Relaxed structures: YVO4

In YVO4, one V atom in 4 was replaced by Ge or Ru. All runs used one cell of 24 atoms, in which the atoms and the lattice relaxed.

YVO4 (I41/a), relaxed in r2SCAN+D3(BJ)-ATM:
{"group": "I4_1/a", "origin": 2, "cell": {"a": 5.018, "c": 11.17}, "sites": [["O", "16f", 0.1451, 0.0034, 0.2943], ["V", "4b", 0, 0.25, 0.625], ["Y", "4a", 0, 0.25, 0.125]]}

Ge substituting for V in YVO4 (I41/a), 1 in 4, spin-polarized, relaxed in r2SCAN:
24
Lattice="-2.5186 -2.5171 5.5945 2.5186 2.5171 5.5945 -5.0358 5.0328 0" pbc="T T T"
O -1.252 1.779 0.897
O -3.789 3.245 0.908
Y -5.036 2.516 2.804
Ge -2.518 5.033 2.799
O -1.785 1.265 3.704
O -3.269 3.718 3.706
O -4.304 1.261 4.684
O 0.736 1.276 4.7
O -5.768 3.771 4.684
O -0.735 3.757 4.7
Y -7.53 2.51 5.594
Y -2.542 2.522 5.594
V -5.031 5.034 5.594
V -0.004 5.033 5.594
O -1.266 0.738 6.492
O -3.765 4.304 6.503
O -3.72 1.766 7.486
O 1.266 1.782 7.482
O -6.352 3.267 7.486
O -1.265 3.251 7.482
Y -2.518 0 8.385
V 0 2.517 8.389
O -0.733 1.252 9.298
O -4.285 3.831 9.301

Ge substituting for V in YVO4 (I41/a), 1 in 4, spin-polarized, relaxed in PBEsol:
24
Lattice="-2.5074 -2.5073 5.5564 2.5074 2.5073 5.5564 -5.0131 5.0129 0" pbc="T T T"
O -1.244 1.76 0.895
O -3.774 3.238 0.916
Y -5.014 2.506 2.792
Ge -2.506 5.013 2.781
O -1.77 1.265 3.683
O -3.27 3.704 3.702
O -4.269 1.26 4.644
O -5.758 3.752 4.644
O 0.735 1.271 4.659
O -0.734 3.743 4.659
V -5.016 0.003 5.556
Y -7.498 2.495 5.555
Y -2.529 2.517 5.555
V -5.011 5.009 5.556
O -1.262 0.747 6.451
O -3.746 4.282 6.472
O -3.701 1.744 7.416
O 1.265 1.771 7.424
O -1.264 3.243 7.424
O -6.326 3.268 7.416
Y -2.507 0 8.322
V 0 2.507 8.332
O -0.736 1.242 9.239
O -4.25 3.816 9.259

Ge substituting for V in YVO4 (I41/a), 1 in 4, spin-polarized, relaxed in r2SCAN+D3(BJ)-ATM:
24
Lattice="-2.5136 -2.5141 5.5792 2.5136 2.5141 5.5792 -5.0221 5.0232 0" pbc="T T T"
O -1.249 1.773 0.897
O -3.78 3.241 0.909
Y -5.023 2.51 2.795
Ge -2.51 5.024 2.79
O -1.778 1.263 3.696
O -3.262 3.713 3.701
O -4.292 1.257 4.667
O 0.738 1.274 4.685
O -5.755 3.764 4.667
O -0.736 3.751 4.685
Y -7.512 2.504 5.581
Y -2.535 2.516 5.581
V -5.017 5.024 5.579
V -0.003 5.025 5.579
O -1.262 0.739 6.476
O -3.754 4.294 6.488
O -3.711 1.759 7.462
O 1.263 1.778 7.459
O -1.26 3.248 7.459
O -6.335 3.262 7.462
Y -2.512 -0.001 8.362
V 0.001 2.513 8.368
O -0.733 1.249 9.276
O -4.271 3.822 9.28

Ru substituting for V in YVO4 (I41/a), 1 in 4, spin-polarized, relaxed in r2SCAN:
24
Lattice="-2.5204 -2.4571 5.5773 2.5204 2.4571 5.5773 -5.1923 5.0656 0" pbc="T T T"
V -2.573 2.548 0.046
O -1.29 1.777 0.879
O -3.772 3.402 1.012
Y -0.038 2.495 2.822
Y -5.154 2.571 2.82
O -1.828 1.279 3.671
O -3.368 3.774 3.719
O 0.717 1.228 4.71
O -4.376 1.335 4.683
O -5.932 3.807 4.683
O -0.792 3.762 4.71
Y -2.579 2.554 5.539
Y -2.69 7.502 5.539
V -0.023 -0.015 5.623
O -1.306 0.756 6.456
O -4.017 4.196 6.589
O 1.242 1.716 7.443
O -1.318 3.274 7.443
O -3.685 1.759 7.457
O -6.624 3.383 7.457
Ru -5.154 2.571 8.123
V -0.038 2.495 8.31
O -0.769 1.254 9.248
O -4.42 3.825 9.297

Ru substituting for V in YVO4 (I41/a), 1 in 4, spin-polarized, relaxed in PBEsol:
24
Lattice="-2.5054 -2.4272 5.5312 2.5054 2.4272 5.5312 -5.2053 5.049 0" pbc="T T T"
V -2.576 2.535 0.063
O -1.285 1.753 0.877
O -3.756 3.43 1.031
Y -0.049 2.476 2.799
Y -5.157 2.573 2.802
O -1.831 1.276 3.64
O -3.374 3.767 3.696
O -4.375 1.343 4.637
O -5.939 3.804 4.637
O 0.71 1.22 4.67
O -0.807 3.731 4.67
Y -2.593 2.548 5.489
V -0.027 -0.011 5.594
O -1.318 0.772 6.408
O -4.052 4.143 6.562
O -3.674 1.749 7.395
O 1.238 1.675 7.364
O -1.335 3.277 7.364
O -6.639 3.397 7.395
Ru -5.157 2.573 8.021
V -0.049 2.476 8.215
O -0.772 1.248 9.171
O -4.434 3.807 9.227
Y -5.215 5.025 11.02

Ru substituting for V in YVO4 (I41/a), 1 in 4, spin-polarized, relaxed in r2SCAN+D3(BJ)-ATM:
24
Lattice="-2.5158 -2.4501 5.5605 2.5158 2.4501 5.5605 -5.1887 5.0569 0" pbc="T T T"
V -2.572 2.542 0.049
O -1.29 1.769 0.879
O -3.768 3.403 1.012
Y -0.039 2.489 2.814
Y -5.149 2.568 2.81
O -1.826 1.276 3.661
O -3.368 3.768 3.711
O 0.715 1.225 4.693
O -4.371 1.332 4.667
O -5.928 3.803 4.667
O -0.794 3.753 4.693
Y -2.578 2.55 5.522
Y -2.689 7.486 5.522
V -0.023 -0.014 5.609
O -1.304 0.76 6.44
O -4.015 4.182 6.572
O 1.24 1.705 7.417
O -3.681 1.754 7.433
O -1.319 3.274 7.417
O -6.618 3.382 7.433
Ru -5.149 2.568 8.095
V -0.039 2.489 8.279
O -0.768 1.253 9.222
O -4.415 3.817 9.271
